ScLuTi2O6 (P-3m1)

ScLuTi2O6 was modelled from YLuAl2O6 (P-3m1; itself made from YAlO3 by substitution) by replacing Y by Sc, then replacing Al by Ti.

VASP relaxed the cell in PBE, with PBE PAW potentials (O, Sc_sv, Ti_sv, Lu_3), a 520 eV cutoff, Gaussian smearing of 0.1 eV. A copy was also relaxed with the machine-learned potential MACE-MPA-0.

Computing times, on virtual CPUs of a shared server
Method | k-points | One run
PBE (VASP) | 12×12×3 | 3.5 min on 8 CPUs
r2SCAN (VASP) | 12×12×3 | 26 min on 6 CPUs
MACE-MPA-0 | n/a | under 1 s on 1 CPU
One run is the wall time to compute the 10-atom cell from scratch, at fixed geometry with those k-points, plus any analysis of its bands, orbitals and charges, which differs between methods.

A machine-learned potential finds that this structure, once disturbed, distorts and gains at least 11 meV per atom. The density of states is a broadened average over interpolated bands, and can be 20% or more from the value at the Fermi level itself. PBE often misses the gap of magnetic compounds like this one. PBE (VASP): With the Lu_3 pseudopotential, Lu's bonds to O and F come out up to about 1% shorter than in all-electron runs with the same functional, and volumes up to 4% smaller. The spins were started parallel, and another order may lie lower.

The crystal is trigonal (P-3m1). Its primitive cell in POSCAR format:
ScLuTi2O6
1.0
0 2.9311 1.6923
0 -2.9311 1.6923
12.1473 0 0
O Ti Sc Lu
6 2 1 1
Direct
0.6667 0.3333 0.9139
0.3333 0.6667 0.4203
0.3333 0.6667 0.0861
0.6667 0.3333 0.5797
0 0 0.7467
0 0 0.2533
0.3333 0.6667 0.2535
0.6667 0.3333 0.7465
0 0 0.5
0 0 0

Property | Method and value
Formation energy (eV/atom) | PBE gives −3.218, MACE-MPA-0 gives −3.349
Spin moment per atom (μB) | PBE gives 0.06
Volume per atom (Å³) | PBE gives 12.05, MACE-MPA-0 gives 12.07
Bulk modulus (GPa) | MACE-MPA-0 gives 178
Density of states at E_F (states/eV per atom) | PBE gives 0.50

It has no band gap in PBE, and the states at the Fermi level are mainly Ti d.

At 0 K, MACE-MPA-0 finds it unstable, with imaginary vibration in a supercell of 40 atoms (down to 68i cm⁻¹).